Relaxed structures: Zr3CuAl3Ge2

In Zr3CuAl3Ge2, every Ge atom was replaced by Si or Sn. Each began in the structure of Zr3CuAl3Ge2, and the atoms and the lattice relaxed within its symmetry.

Zr3CuAl3Sn2 (P-62m), relaxed in PBEsol:
{"group": "P-62m", "cell": {"a": 7.059, "c": 3.889}, "sites": [["Al", "3g", 0, 0.767, 0.5], ["Cu", "1a", 0, 0, 0], ["Sn", "2d", "1/3", "2/3", 0.5], ["Zr", "3f", 0, 0.3743, 0]]}

Zr3CuAl3Sn2 (P-62m), held on the lattice of Zr3CuAl3Ge2, relaxed in r2SCAN:
{"group": "P-62m", "cell": {"a": 6.802, "c": 3.826}, "sites": [["Al", "3g", 0, 0.767, 0.5], ["Cu", "1a", 0, 0, 0], ["Sn", "2d", "1/3", "2/3", 0.5], ["Zr", "3f", 0, 0.3786, 0]]}

Zr3CuAl3Sn2 (P-62m), held on the lattice of Zr3CuAl3Ge2, relaxed in PBEsol:
{"group": "P-62m", "cell": {"a": 6.776, "c": 3.788}, "sites": [["Al", "3g", 0, 0.7659, 0.5], ["Cu", "1a", 0, 0, 0], ["Sn", "2d", "1/3", "2/3", 0.5], ["Zr", "3f", 0, 0.3789, 0]]}
